Relaxed structures: Li2NbBiO6

In Li2NbBiO6, one Nb atom in 4 was replaced by Hf, W or Re. All runs used one cell of 40 atoms, in which the atoms and the lattice relaxed.

Hf substituting for Nb in Li2NbBiO6 (R3), 1 in 4, spin-polarized, relaxed in PBEsol (VASP):
{"group": "R3", "cell": {"a": 10.718, "c": 14.295}, "sites": [["Bi", "3a", 0, 0, 0.8556], ["Bi", "9b", 0.0013, 0.5017, 0.8548], ["Hf", "3a", 0, 0, 0.1455], ["Li", "3a", 0, 0, 0.3572], ["Li", "3a", 0, 0, 0.6372], ["Li", "9b", 0.0054, 0.5029, 0.64], ["Li", "9b", 0.1625, 0.8272, 0.6892], ["Nb", "9b", 0.0006, 0.4994, 0.1438], ["O", "9b", 0.0049, 0.6427, 0.2473], ["O", "9b", 0.0203, 0.1916, 0.5799], ["O", "9b", 0.0207, 0.35, 0.0883], ["O", "9b", 0.0243, 0.8423, 0.0863], ["O", "9b", 0.1471, 0.0005, 0.2481], ["O", "9b", 0.1512, 0.6681, 0.0881], ["O", "9b", 0.1623, 0.1437, 0.7547], ["O", "9b", 0.1706, 0.4784, 0.581]]}

W substituting for Nb in Li2NbBiO6 (R3), 1 in 4, relaxed in PBEsol (VASP):
{"group": "R3", "cell": {"a": 10.731, "c": 14.251}, "sites": [["Bi", "3a", 0, 0, 0.8592], ["Bi", "9b", 0.1676, 0.3376, 0.1931], ["Li", "3a", 0, 0, 0.3561], ["Li", "3a", 0, 0, 0.6432], ["Li", "9b", 0.0035, 0.4969, 0.3521], ["Li", "9b", 0.1658, 0.831, 0.9737], ["Nb", "9b", 0.1658, 0.8314, 0.4771], ["O", "9b", 0.0012, 0.1398, 0.2457], ["O", "9b", 0.0243, 0.8607, 0.0879], ["O", "9b", 0.0243, 0.6902, 0.5802], ["O", "9b", 0.0258, 0.3554, 0.0867], ["O", "9b", 0.0284, 0.1926, 0.581], ["O", "9b", 0.1448, 0.672, 0.0858], ["O", "9b", 0.1606, 0.1419, 0.7542], ["O", "9b", 0.1669, 0.4768, 0.5804], ["W", "3a", 0, 0, 0.1474]]}

Re substituting for Nb in Li2NbBiO6 (R3), 1 in 4, relaxed in PBEsol (VASP):
40
Lattice="5.4607 -3.1574 -4.7436 5.4624 3.0879 4.7909 0.0611 -6.1166 4.6832" pbc="T T T"
Bi 5.39 -3.154 -2.737
O 6.434 -4.482 -1.283
O 3.767 -3.269 -1.309
O 6.1 -1.685 -1.227
Li 2.912 -1.542 -0.394
Li 5.336 -6.067 -0.27
Li 8.139 -1.595 -0.188
Li 5.489 -3.006 0.353
O 4.637 -7.554 1.167
O 6.909 -6.268 1.16
O 4.784 -4.786 1.173
O 2.029 -2.915 1.177
O 4.262 -1.496 1.202
O 1.856 -0.254 1.201
O 7.347 -2.732 1.266
O 9.734 -1.627 1.262
O 7.368 -0.13 1.263
Bi 8.172 -4.606 1.89
Bi 2.904 -4.645 1.954
Bi 5.476 -0.042 2.041
Nb 5.599 -6.194 2.61
Nb 2.677 -1.523 2.649
Nb 8.148 -1.591 2.725
O 3.807 -5.928 3.404
O 9.417 -6.075 3.5
O 1.068 -4.927 3.506
O 6.569 -4.838 3.476
O 3.289 -3.14 3.481
O 3.778 -0.204 3.475
O 6.091 1.537 3.471
O 8.825 -3.066 3.619
O 6.428 -1.292 3.557
Li 5.767 -3.155 4.455
Li 2.661 -4.572 5.049
Li 5.631 0.053 5.121
Li 8.25 -4.583 5.232
O 4.843 -4.327 5.961
O 4.977 -1.848 6.038
O 7.2 -3.12 6.072
Re 5.512 -2.993 7.371
